Relaxed structures: Pt5Ru

Superlattices of Pt5Ru and Pd5Ru were built with (100) interfaces. Each has n planes of Pt and then n of Pd, and n was varied. Each stands free: its atoms and lattice relaxed, so the two kinds of layer share one in-plane lattice. The two pure crystals are given unstrained, in the same structure.

Pt5Ru (Cmmm), relaxed in GAM (VASP):
{"group": "Cmmm", "cell": {"a": 3.94, "b": 11.91, "c": 3.946}, "sites": [["Pt", "2c", 0, 0.5, 0.5], ["Pt", "4i", 0, 0.3362, 0], ["Pt", "4j", 0, 0.1639, 0.5], ["Ru", "2a", 0, 0, 0]]}

Pd5Pt5Ru2 (Pmmm), 1 + 1 superlattice, relaxed in PBEsol (VASP):
{"group": "Pmmm", "cell": {"a": 3.858, "b": 3.874, "c": 11.641}, "sites": [["Pd", "1d", 0.5, 0, 0.5], ["Pd", "2q", 0, 0, 0.3365], ["Pd", "2s", 0.5, 0, 0.1649], ["Pt", "1f", 0.5, 0.5, 0], ["Pt", "2r", 0, 0.5, 0.1633], ["Pt", "2t", 0.5, 0.5, 0.3372], ["Ru", "1a", 0, 0, 0], ["Ru", "1g", 0, 0.5, 0.5]]}

Pd5Pt5Ru2 (Pmmm), 1 + 1 superlattice, relaxed in GAM (VASP):
{"group": "Pmmm", "cell": {"a": 3.934, "b": 3.969, "c": 11.878}, "sites": [["Pd", "1d", 0.5, 0, 0.5], ["Pd", "2q", 0, 0, 0.3357], ["Pd", "2s", 0.5, 0, 0.1647], ["Pt", "1f", 0.5, 0.5, 0], ["Pt", "2r", 0, 0.5, 0.1626], ["Pt", "2t", 0.5, 0.5, 0.3368], ["Ru", "1a", 0, 0, 0], ["Ru", "1g", 0, 0.5, 0.5]]}

Pd5Pt5Ru2 (Pmma), 2 + 2 superlattice, relaxed in PBEsol (VASP):
{"group": "Pmma", "cell": {"a": 11.662, "b": 3.863, "c": 7.734}, "sites": [["Pd", "2f", 0.25, 0.5, 0.8764], ["Pd", "4i", 0.0868, 0, 0.8751], ["Pd", "4j", 0.0861, 0.5, 0.124], ["Pt", "2f", 0.25, 0.5, 0.373], ["Pt", "4i", 0.0863, 0, 0.3745], ["Pt", "4j", 0.0865, 0.5, 0.626], ["Ru", "2e", 0.25, 0, 0.1273], ["Ru", "2e", 0.25, 0, 0.6219]]}

Pd5Pt5Ru2 (Pmma), 2 + 2 superlattice, relaxed in GAM (VASP):
{"group": "Pmma", "cell": {"a": 11.898, "b": 3.94, "c": 7.923}, "sites": [["Pd", "2f", 0.25, 0.5, 0.876], ["Pd", "4i", 0.0865, 0, 0.8742], ["Pd", "4j", 0.0858, 0.5, 0.1254], ["Pt", "2f", 0.25, 0.5, 0.3737], ["Pt", "4i", 0.0863, 0, 0.3756], ["Pt", "4j", 0.0865, 0.5, 0.6244], ["Ru", "2e", 0.25, 0, 0.1302], ["Ru", "2e", 0.25, 0, 0.6199]]}

Pd5Ru (Cmmm), relaxed in PBEsol (VASP):
{"group": "Cmmm", "cell": {"a": 3.859, "b": 11.589, "c": 3.839}, "sites": [["Pd", "2c", 0, 0.5, 0.5], ["Pd", "4i", 0, 0.3368, 0], ["Pd", "4j", 0, 0.1636, 0.5], ["Ru", "2a", 0, 0, 0]]}

Pd5Ru (Cmmm), relaxed in GAM (VASP):
{"group": "Cmmm", "cell": {"a": 3.979, "b": 11.895, "c": 3.945}, "sites": [["Pd", "2c", 0, 0.5, 0.5], ["Pd", "4i", 0, 0.3365, 0], ["Pd", "4j", 0, 0.1634, 0.5], ["Ru", "2a", 0, 0, 0]]}
